Relaxed structures: LaYSi2O7

The La and Y atoms of LaYSi2O7 were arranged in different patterns on the sites that they share. All patterns used one cell of 22 atoms with 4 of these sites, and the atoms and the lattice relaxed.

LaYSi2O7 (C2), C2 order with 100% unlike pairs, relaxed in HSE06 (VASP):
{"group": "C2", "cell": {"a": 7.069, "b": 9.173, "c": 4.743, "beta": 101.02}, "sites": [["La", "2a", 0, 0.2956, 0], ["O", "2b", 0, 0.034, 0.5], ["O", "4c", 0.13, 0.4982, 0.2856], ["O", "4c", 0.2126, 0.8508, 0.2356], ["O", "4c", 0.2477, 0.6407, 0.7786], ["Si", "4c", 0.2131, 0.0016, 0.417], ["Y", "2a", 0, 0.6879, 0]]}

LaYSi2O7 (C2), C2 order with 100% unlike pairs, relaxed in PBEsol (VASP):
{"group": "C2", "cell": {"a": 7.067, "b": 9.132, "c": 4.734, "beta": 100.89}, "sites": [["La", "2a", 0, 0.2939, 0], ["O", "2b", 0, 0.0355, 0.5], ["O", "4c", 0.1277, 0.4975, 0.2819], ["O", "4c", 0.2144, 0.8494, 0.2344], ["O", "4c", 0.2454, 0.6426, 0.7772], ["Si", "4c", 0.2149, 0.0015, 0.4183], ["Y", "2a", 0, 0.6888, 0]]}

LaYSi2O7 (C2), C2 order with 100% unlike pairs, relaxed in r2SCAN (VASP):
{"group": "C2", "cell": {"a": 7.096, "b": 9.162, "c": 4.734, "beta": 100.84}, "sites": [["La", "2a", 0, 0.2935, 0], ["O", "2b", 0, 0.0364, 0.5], ["O", "4c", 0.1308, 0.4973, 0.2833], ["O", "4c", 0.2123, 0.8507, 0.2368], ["O", "4c", 0.2457, 0.6411, 0.7758], ["Si", "4c", 0.2133, 0.0017, 0.419], ["Y", "2a", 0, 0.6885, 0]]}

LaYSi2O7 (C2/m), C2 order with 67% unlike pairs, relaxed in PBEsol (VASP):
{"group": "C2/m", "cell": {"a": 10.699, "b": 9.109, "c": 7.079, "beta": 119.66}, "sites": [["La", "4h", 0, 0.2058, 0.5], ["O", "4i", 0.1366, 0, 0.5103], ["O", "4i", 0.1426, 0.5, 0.0142], ["O", "4i", 0.2279, 0.5, 0.7266], ["O", "8j", 0.1137, 0.148, 0.8974], ["O", "8j", 0.1181, 0.3515, 0.359], ["Si", "4i", 0.2086, 0.5, 0.48], ["Si", "4i", 0.2113, 0, 0.006], ["Y", "4g", 0, 0.3085, 0]]}

LaYSi2O7 (C2/m), C2 order with 67% unlike pairs, relaxed in r2SCAN (VASP):
{"group": "C2/m", "cell": {"a": 10.717, "b": 9.137, "c": 7.11, "beta": 119.85}, "sites": [["La", "4h", 0, 0.2062, 0.5], ["O", "4i", 0.1368, 0, 0.5072], ["O", "4i", 0.1434, 0.5, 0.0119], ["O", "4i", 0.2273, 0.5, 0.7256], ["O", "8j", 0.1149, 0.1468, 0.9005], ["O", "8j", 0.1192, 0.3528, 0.36], ["Si", "4i", 0.209, 0.5, 0.4814], ["Si", "4i", 0.2118, 0, 0.0086], ["Y", "4g", 0, 0.3086, 0]]}

LaYSi2O7 (C2/c), C2 order with 33% unlike pairs, relaxed in PBEsol (VASP):
{"group": "C2/c", "cell": {"a": 10.569, "b": 9.291, "c": 7.049, "beta": 118.9}, "sites": [["La", "4e", 0, 0.0554, 0.25], ["O", "4c", 0.25, 0.25, 0], ["O", "8f", 0.1073, 0.1121, 0.6251], ["O", "8f", 0.1155, 0.4027, 0.63], ["O", "8f", 0.1431, 0.2602, 0.2696], ["Si", "8f", 0.2063, 0.2534, 0.7414], ["Y", "4e", 0, 0.443, 0.25]]}

LaYSi2O7 (C2/c), C2 order with 33% unlike pairs, relaxed in r2SCAN (VASP):
{"group": "C2/c", "cell": {"a": 10.577, "b": 9.329, "c": 7.078, "beta": 119.08}, "sites": [["La", "4e", 0, 0.0551, 0.25], ["O", "4c", 0.25, 0.25, 0], ["O", "8f", 0.1074, 0.1141, 0.6263], ["O", "8f", 0.1171, 0.4019, 0.6325], ["O", "8f", 0.1438, 0.2603, 0.2674], ["Si", "8f", 0.2066, 0.2534, 0.7433], ["Y", "4e", 0, 0.4428, 0.25]]}
